Relaxed structures: Ga2Al4P3Sb3

In Ga2Al4P3Sb3, every Ga atom was replaced by B or In. Each began in the structure of Ga2Al4P3Sb3, and the atoms and the lattice relaxed within its symmetry.

Ga2Al4P3Sb3 (P-4m2), relaxed in r2SCAN (VASP):
{"group": "P-4m2", "cell": {"a": 4.106, "c": 17.483}, "sites": [["Al", "2g", 0, 0.5, 0.0741], ["Al", "2g", 0, 0.5, 0.407], ["Ga", "2g", 0, 0.5, 0.7412], ["P", "1b", 0.5, 0.5, 0], ["P", "2f", 0.5, 0.5, 0.3336], ["Sb", "1d", 0, 0, 0.5], ["Sb", "2e", 0, 0, 0.1671]]}

B2Al4P3Sb3 (P-4m2), relaxed in PBEsol (Quantum ESPRESSO):
{"group": "P-4m2", "cell": {"a": 3.837, "c": 17.054}, "sites": [["Al", "2g", 0, 0.5, 0.0804], ["Al", "2g", 0, 0.5, 0.3989], ["B", "2g", 0, 0.5, 0.7427], ["P", "1b", 0.5, 0.5, 0], ["P", "2f", 0.5, 0.5, 0.3176], ["Sb", "1d", 0, 0, 0.5], ["Sb", "2e", 0, 0, 0.1824]]}

In2Al4P3Sb3 (P-4m2), relaxed in r2SCAN (VASP):
{"group": "P-4m2", "cell": {"a": 4.201, "c": 17.934}, "sites": [["Al", "2g", 0, 0.5, 0.0708], ["Al", "2g", 0, 0.5, 0.4113], ["In", "2g", 0, 0.5, 0.741], ["P", "1b", 0.5, 0.5, 0], ["P", "2f", 0.5, 0.5, 0.3422], ["Sb", "1d", 0, 0, 0.5], ["Sb", "2e", 0, 0, 0.1587]]}

In2Al4P3Sb3 (P-4m2), relaxed in PBEsol (Quantum ESPRESSO):
{"group": "P-4m2", "cell": {"a": 4.19, "c": 17.837}, "sites": [["Al", "2g", 0, 0.5, 0.0707], ["Al", "2g", 0, 0.5, 0.4112], ["In", "2g", 0, 0.5, 0.741], ["P", "1b", 0.5, 0.5, 0], ["P", "2f", 0.5, 0.5, 0.342], ["Sb", "1d", 0, 0, 0.5], ["Sb", "2e", 0, 0, 0.1587]]}

In2Al4P3Sb3 (P-4m2), held on the lattice of Ga2Al4P3Sb3, relaxed in r2SCAN (VASP):
{"group": "P-4m2", "cell": {"a": 4.106, "c": 17.483}, "sites": [["Al", "2g", 0, 0.5, 0.0701], ["Al", "2g", 0, 0.5, 0.4108], ["In", "2g", 0, 0.5, 0.7407], ["P", "1b", 0.5, 0.5, 0], ["P", "2f", 0.5, 0.5, 0.3424], ["Sb", "1d", 0, 0, 0.5], ["Sb", "2e", 0, 0, 0.1584]]}

In2Al4P3Sb3 (P-4m2), held on the lattice of Ga2Al4P3Sb3, relaxed in PBEsol (Quantum ESPRESSO):
{"group": "P-4m2", "cell": {"a": 4.095, "c": 17.418}, "sites": [["Al", "2g", 0, 0.5, 0.0701], ["Al", "2g", 0, 0.5, 0.4108], ["In", "2g", 0, 0.5, 0.7408], ["P", "1b", 0.5, 0.5, 0], ["P", "2f", 0.5, 0.5, 0.3423], ["Sb", "1d", 0, 0, 0.5], ["Sb", "2e", 0, 0, 0.1584]]}
